Relaxed structures: Sc2HfPd3Ge3

Films of Sc2HfPd3Ge3 with (010) faces were cut to different thicknesses. Each has the bulk's composition, and bare surfaces. Indices refer to the conventional cell of the ordered crystal (Amm2). On the hexagonal axes of the simpler crystal in which Sc and Hf aren't told apart, (010) is of the type {10-10}. The in-plane lattice was held at the bulk's, and all atoms relaxed.

Sc2HfPd3Ge3 (Amm2), relaxed in PBEsol:
{"group": "Amm2", "cell": {"a": 3.862, "b": 11.569, "c": 6.704}, "sites": [["Ge", "2a", 0, 0, 0.7832], ["Ge", "4e", 0.5, 0.1646, 0.2921], ["Hf", "2a", 0, 0, 0.3698], ["Pd", "2b", 0.5, 0, 0.0367], ["Pd", "4e", 0.5, 0.1284, 0.6666], ["Sc", "4d", 0, 0.2094, 0.9999]]}

Sc2HfPd3Ge3 (Amm2), relaxed in r2SCAN+D3(BJ):
{"group": "Amm2", "cell": {"a": 3.848, "b": 11.63, "c": 6.733}, "sites": [["Ge", "2a", 0, 0, 0.7826], ["Ge", "4e", 0.5, 0.1641, 0.2923], ["Hf", "2a", 0, 0, 0.3706], ["Pd", "2b", 0.5, 0, 0.0372], ["Pd", "4e", 0.5, 0.1294, 0.6665], ["Sc", "4d", 0, 0.2091, 0.9995]]}

The (010) surface of Sc2HfPd3Ge3 (Amm2), 5.8 Å film, relaxed in r2SCAN:
9
Lattice="6.7708 0 0 0 3.8679 0 0 0 17.8475" pbc="T T F"
Sc 3.302 0 6.666
Ge 1.403 1.934 6.91
Pd 5.665 1.934 7.474
Hf 0.932 0 8.924
Ge 4.927 0 8.924
Pd 3.145 1.934 8.924
Pd 5.665 1.934 10.374
Ge 1.403 1.934 10.937
Sc 3.302 0 11.182

The (010) surface of Sc2HfPd3Ge3 (Amm2), 5.8 Å film, relaxed in PBEsol:
9
Lattice="6.704 0 0 0 3.8615 0 0 0 17.8475" pbc="T T F"
Sc 3.286 0 6.671
Ge 1.385 1.931 6.911
Pd 5.614 1.931 7.494
Hf 0.924 0 8.924
Ge 4.858 0 8.924
Pd 3.1 1.931 8.924
Pd 5.614 1.931 10.354
Ge 1.385 1.931 10.936
Sc 3.286 0 11.176

The (010) surface of Sc2HfPd3Ge3 (Amm2), 5.8 Å film, relaxed in r2SCAN+D3(BJ):
9
Lattice="6.7336 0 0 0 3.8485 0 0 0 17.8475" pbc="T T F"
Sc 3.299 0 6.653
Ge 1.391 1.924 6.9
Pd 5.624 1.924 7.466
Hf 0.933 0 8.924
Ge 4.899 0 8.924
Pd 3.12 1.924 8.924
Pd 5.624 1.924 10.381
Ge 1.391 1.924 10.947
Sc 3.299 0 11.194

The (010) surface of Sc2HfPd3Ge3 (Amm2), 11.6 Å film, relaxed in r2SCAN:
18
Lattice="6.7708 0 0 0 3.8679 0 0 0 23.6336" pbc="T T F"
Sc 3.311 0 6.631
Ge 1.411 1.934 6.771
Pd 5.749 1.934 7.596
Hf 0.881 0 8.755
Pd 3.136 1.934 8.79
Ge 4.847 0 8.951
Pd 5.615 1.934 10.505
Ge 1.41 1.934 10.721
Sc 3.386 0 11.38
Sc 0.001 0 12.254
Ge 4.795 1.934 12.912
Pd 2.23 1.934 13.129
Ge 1.462 0 14.682
Pd 6.521 1.934 14.843
Hf 4.266 0 14.878
Pd 2.363 1.934 16.038
Ge 4.796 1.934 16.862
Sc 6.696 0 17.003

The (010) surface of Sc2HfPd3Ge3 (Amm2), 11.6 Å film, relaxed in PBEsol:
18
Lattice="6.704 0 0 0 3.8615 0 0 0 23.6336" pbc="T T F"
Sc 3.314 0 6.672
Ge 1.398 1.931 6.791
Pd 5.693 1.931 7.633
Hf 0.877 0 8.777
Pd 3.101 1.931 8.811
Ge 4.796 0 8.994
Pd 5.546 1.931 10.508
Ge 1.386 1.931 10.732
Sc 3.339 0 11.389
Sc 6.691 0 12.244
Ge 4.738 1.931 12.902
Pd 2.194 1.931 13.126
Ge 1.444 0 14.639
Pd 6.453 1.931 14.822
Hf 4.229 0 14.857
Pd 2.341 1.931 16.001
Ge 4.75 1.931 16.843
Sc 6.666 0 16.962

The (010) surface of Sc2HfPd3Ge3 (Amm2), 11.6 Å film, relaxed in r2SCAN+D3(BJ):
18
Lattice="6.7336 0 0 0 3.8485 0 0 0 23.6336" pbc="T T F"
Sc 3.31 0 6.634
Ge 1.404 1.924 6.777
Pd 5.709 1.924 7.599
Hf 0.878 0 8.766
Pd 3.114 1.924 8.804
Ge 4.818 0 8.964
Pd 5.583 1.924 10.506
Ge 1.4 1.924 10.728
Sc 3.366 0 11.381
Sc 6.733 0 12.252
Ge 4.767 1.924 12.906
Pd 2.217 1.924 13.128
Ge 1.451 0 14.67
Pd 6.481 1.924 14.829
Hf 4.245 0 14.867
Pd 2.342 1.924 16.034
Ge 4.77 1.924 16.856
Sc 6.677 0 17

The (010) surface of Sc2HfPd3Ge3 (Amm2), 17.4 Å film, relaxed in r2SCAN:
27
Lattice="6.7708 0 0 0 3.8679 0 0 0 29.4198" pbc="T T F"
Sc 3.288 0 6.581
Ge 1.4 1.934 6.749
Pd 5.735 1.934 7.543
Hf 0.877 0 8.739
Pd 3.124 1.934 8.761
Ge 4.839 0 8.891
Pd 5.646 1.934 10.433
Ge 1.425 1.934 10.714
Sc 3.39 0 11.319
Sc 0.019 0 12.241
Ge 4.793 1.934 12.809
Pd 2.248 1.934 13.164
Ge 1.479 0 14.71
Hf 4.265 0 14.71
Pd 6.537 1.934 14.71
Pd 2.248 1.934 16.256
Ge 4.793 1.934 16.611
Sc 0.019 0 17.179
Sc 3.39 0 18.101
Ge 1.425 1.934 18.706
Pd 5.646 1.934 18.987
Ge 4.839 0 20.529
Hf 0.877 0 20.681
Pd 3.124 1.934 20.659
Pd 5.735 1.934 21.877
Ge 1.4 1.934 22.67
Sc 3.288 0 22.838

The (010) surface of Sc2HfPd3Ge3 (Amm2), 17.4 Å film, relaxed in PBEsol:
27
Lattice="6.704 0 0 0 3.8615 0 0 0 29.4198" pbc="T T F"
Sc 3.296 0 6.659
Ge 1.393 1.931 6.804
Pd 5.686 1.931 7.615
Hf 0.878 0 8.797
Pd 3.095 1.931 8.817
Ge 4.792 0 8.969
Pd 5.582 1.931 10.469
Ge 1.407 1.931 10.761
Sc 3.348 0 11.362
Sc 0.005 0 12.264
Ge 4.737 1.931 12.827
Pd 2.214 1.931 13.194
Ge 1.449 0 14.71
Hf 4.218 0 14.71
Pd 6.469 1.931 14.71
Pd 2.214 1.931 16.226
Ge 4.737 1.931 16.593
Sc 0.005 0 17.156
Sc 3.348 0 18.058
Ge 1.407 1.931 18.659
Pd 5.582 1.931 18.951
Ge 4.792 0 20.451
Hf 0.878 0 20.623
Pd 3.095 1.931 20.603
Pd 5.686 1.931 21.804
Ge 1.393 1.931 22.615
Sc 3.296 0 22.761

The (010) surface of Sc2HfPd3Ge3 (Amm2), 17.4 Å film, relaxed in r2SCAN+D3(BJ):
27
Lattice="6.7336 0 0 0 3.8485 0 0 0 29.4198" pbc="T T F"
Sc 3.288 0 6.602
Ge 1.394 1.924 6.771
Pd 5.696 1.924 7.564
Hf 0.875 0 8.765
Pd 3.104 1.924 8.792
Ge 4.81 0 8.922
Pd 5.613 1.924 10.45
Ge 1.414 1.924 10.736
Sc 3.369 0 11.339
Sc 0.018 0 12.255
Ge 4.768 1.924 12.817
Pd 2.236 1.924 13.173
Ge 1.467 0 14.71
Hf 4.24 0 14.71
Pd 6.499 1.924 14.71
Pd 2.236 1.924 16.247
Ge 4.768 1.924 16.603
Sc 0.018 0 17.165
Sc 3.369 0 18.08
Ge 1.414 1.924 18.684
Pd 5.613 1.924 18.97
Ge 4.81 0 20.498
Pd 3.104 1.924 20.628
Hf 0.875 0 20.655
Pd 5.696 1.924 21.856
Ge 1.394 1.924 22.649
Sc 3.288 0 22.817
